Co4RhAl5 (P4/mmm)

Co4RhAl5 was modelled from Co4PtAl5 (P4/mmm) by replacing Pt by Rh.

How was it computed?
We optimised the atoms and lattice with plane-wave r2SCAN in VASP, keeping the symmetry. For comparison we relaxed it with the machine-learned potential MACE-MPA-0.

Computing times, on virtual CPUs of a shared Intel Xeon server
Method | k-points | One run
r2SCAN (VASP) | 12×12×2 | not given
r2SCAN (GPAW) | 12×12×2 | 3.8 min on 4 CPUs
MS-B86bl (VASP) | 12×12×2 | not given
LAK (VASP) | 12×12×2 | not given
MACE-MPA-0 | n/a | under 1 s on 1 CPU
One run is the wall time to compute the 10-atom cell from scratch, at fixed geometry with those k-points, plus any analysis of its bands, orbitals and charges, which differs between methods.

In a related crystal, the density of states at E_F still moved on a denser k-mesh. The properties listed below are for a state with no moment on Co. The density of states is a broadened average over interpolated bands, and can be 20% or more from the value at the Fermi level itself.

Where are the atoms?
The crystal is tetragonal (P4/mmm). Its primitive cell in JSON:
{"lattice_angstrom": [[-2.8588, 0.0, 0.0], [0.0, -2.8588, 0.0], [0.0, 0.0, 14.2572]], "species": ["Al", "Al", "Al", "Al", "Al", "Co", "Co", "Co", "Co", "Rh"], "fractional": [[0.5, 0.5, 0.5], [0.5, 0.5, 0.1087], [0.5, 0.5, 0.8913], [0.5, 0.5, 0.304], [0.5, 0.5, 0.696], [0.0, 0.0, 0.2057], [0.0, 0.0, 0.7943], [0.0, 0.0, 0.4019], [0.0, 0.0, 0.5981], [0.0, 0.0, 0.0]]}

What does the calculation predict?
Formation energy (eV/atom): r2SCAN gives −0.679, MACE-MPA-0 gives −0.695
Volume per atom (Å³): r2SCAN gives 11.65, MACE-MPA-0 gives 11.99
Bulk modulus (GPa): MACE-MPA-0 gives 192
Density of states at E_F (states/eV per atom): r2SCAN gives 0.42

It has no band gap in r2SCAN, and the states at the Fermi level are mainly Co d.

What is known of its stability?
At 0 K, MACE-MPA-0 finds no imaginary vibration in a supercell of 40 atoms.